Monoclinic CrMn2PO7 from first principles

The starting structure is that of Mn2VPO7 (Cm), with V replaced by Cr.

VASP relaxed the atoms and the lattice in PBE+U, with PBE PAW potentials (O, P, Cr_pv, Mn_pv), a 520 eV cutoff, Gaussian smearing of 0.05 eV, U = 3.7 eV on Cr d, U = 3.9 eV on Mn d and 5×5×5 k-points along the computed cell's own vectors. r2SCAN was run once at that geometry, with no U, from the same starting spins. Its potential for Cr has the 3p shell in the core. The spins are collinear and spin–orbit coupling is left out, so no moment has an orbital part. An atom's moment is the part within a sphere round it, so the atoms' moments needn't add up to the cell's. In a test, such moments on V to Ni lay typically 0.2 to 0.4 μB from measured ordered moments. In a test, a search of spin orders like the one below ended with antiparallel spins for three in four known antiferromagnets, and with parallel ones for seven in eight ferromagnets.

Computing times, on virtual CPUs of a shared server
Method | k-points | Work | Runs | Total CPU time
PBE+U (VASP) | 5×5×5 | 1 cell of 11 atoms, relaxed | 7 | 1.8 h
r2SCAN (VASP) | 5×5×5 | 1 cell of 11 atoms, fixed geometry | 1 | 19 min
A total includes any relaxation, mostly from another method's geometry, and further runs for band edges, spin states, other properties or references, whose cells and meshes can differ.

A machine-learned potential finds that the relaxed structure, once disturbed, distorts and gains about 5 meV per atom or more. In a metal, r2SCAN tends to overstate moments. The PBE+U formation energy is against the pure elements, each relaxed by the same method but with no U on Cr or Mn. It includes the fitted corrections of Wang et al. (2021) that the Materials Project uses: −0.687 eV for each O, −1.999 eV for each Cr and −1.668 eV for each Mn. In a test on known compounds, such values lay typically 0.05 eV per atom from measured enthalpies, and over 0.18 in one case of ten. It doesn't show whether the crystal is stable against other compounds.

The crystal is monoclinic (Cm). Its 11-atom cell in JSON:
{"lattice_angstrom": [[3.1578, -4.3429, 0.0319], [3.1578, 4.3429, 0.0319], [-0.9847, 0.0, 4.7928]], "species": ["O", "O", "O", "O", "O", "O", "O", "P", "Cr", "Mn", "Mn"], "fractional": [[0.1978, 0.1978, 0.6221], [0.994, 0.994, 0.0563], [0.5918, 0.5918, 0.7351], [0.6865, 0.0361, 0.4845], [0.0361, 0.6865, 0.4845], [0.5347, 0.241, 0.0549], [0.241, 0.5347, 0.0549], [0.3973, 0.3973, 0.8746], [0.8856, 0.8856, 0.6828], [0.3137, 0.9369, 0.2752], [0.9369, 0.3137, 0.2752]]}

Spin moments in μB, in the same order of atoms:
PBE+U: 0.02 −0.08 0.00 −0.17 −0.17 0.01 0.01 0.02 2.24 4.38 4.38
r2SCAN: 0.04 −0.01 0.02 −0.10 −0.10 0.04 0.04 0.02 2.12 4.25 4.25

Property | Method and value
Net spin moment of the 11-atom cell | PBE+U gives 11.00 μB, r2SCAN gives 11.00 μB
Formation energy | PBE+U gives −2.288 eV/atom
Volume | PBE+U gives 11.98 Å³ per atom

In PBE+U the state given has parallel spins, and no gap or one of under 0.1 eV. Its spins started with sizes of 4 μB on Cr and 5 μB on Mn. The crystal was first relaxed from a start with parallel spins, and two other patterns of signs were then tried at that geometry. The first state is the one given. The nearest other had antiparallel spins that cancel, and lay 105 meV per atom of Cr or Mn above it. An order that wasn't tried may lie lower. The relaxation kept the symmetry of the atoms and their starting spins. Any distortions of under 0.02 Å were then averaged out.